Relaxed structures: Ge3Si3N8

A uniaxial stress strained Ge3Si3N8 along [0001]. Positive strain is tensile. Indices refer to the conventional cell of the ordered crystal (R3). On the cubic axes of the simpler crystal in which Si and Ge aren't told apart, [0001] is of the type <111>. The atoms and the rest of the lattice relaxed, so that the only stress is the imposed one.

Ge3Si3N8 (R3), -1.5% uniaxial strain along [0001], relaxed in PBEsol (VASP):
{"group": "R3", "cell": {"a": 9.402, "c": 5.669}, "sites": [["Ge", "9b", 0.1665, 0.4568, 0.0831], ["N", "3a", 0, 0, 0.4406], ["N", "3a", 0, 0, 0.9416], ["N", "9b", 0.1412, 0.7916, 0.8431], ["N", "9b", 0.1522, 0.3558, 0.3635], ["Si", "9b", 0.1662, 0.7056, 0.583]]}

Ge3Si3N8 (R3), -0.75% uniaxial strain along [0001], relaxed in PBEsol (VASP):
{"group": "R3", "cell": {"a": 9.388, "c": 5.712}, "sites": [["Ge", "9b", 0.1668, 0.4562, 0.0833], ["N", "3a", 0, 0, 0.441], ["N", "3a", 0, 0, 0.9418], ["N", "9b", 0.1409, 0.7912, 0.8428], ["N", "9b", 0.1518, 0.3558, 0.3635], ["Si", "9b", 0.1665, 0.7063, 0.5828]]}

Ge3Si3N8 (R3), +0.75% uniaxial strain along [0001], relaxed in PBEsol (VASP):
{"group": "R3", "cell": {"a": 9.359, "c": 5.798}, "sites": [["Ge", "9b", 0.1675, 0.455, 0.0837], ["N", "3a", 0, 0, 0.441], ["N", "3a", 0, 0, 0.9415], ["N", "9b", 0.1403, 0.7901, 0.8424], ["N", "9b", 0.151, 0.3558, 0.3638], ["Si", "9b", 0.1669, 0.7075, 0.5826]]}

Ge3Si3N8 (R3), +1.5% uniaxial strain along [0001], relaxed in PBEsol (VASP):
{"group": "R3", "cell": {"a": 9.346, "c": 5.841}, "sites": [["Ge", "9b", 0.1678, 0.4544, 0.0839], ["N", "3a", 0, 0, 0.441], ["N", "3a", 0, 0, 0.9413], ["N", "9b", 0.1399, 0.7895, 0.8422], ["N", "9b", 0.1505, 0.3559, 0.364], ["Si", "9b", 0.167, 0.7081, 0.5824]]}

Ge3Si3N8 (R3), +1.5% uniaxial strain along [0001], other dimensions held, relaxed in PBEsol (VASP):
{"group": "R3", "cell": {"a": 9.375, "c": 5.841}, "sites": [["Ge", "9b", 0.1676, 0.4547, 0.0839], ["N", "3a", 0, 0, 0.44], ["N", "3a", 0, 0, 0.9406], ["N", "9b", 0.1397, 0.7891, 0.8426], ["N", "9b", 0.1505, 0.3562, 0.3642], ["Si", "9b", 0.1669, 0.7078, 0.5825]]}
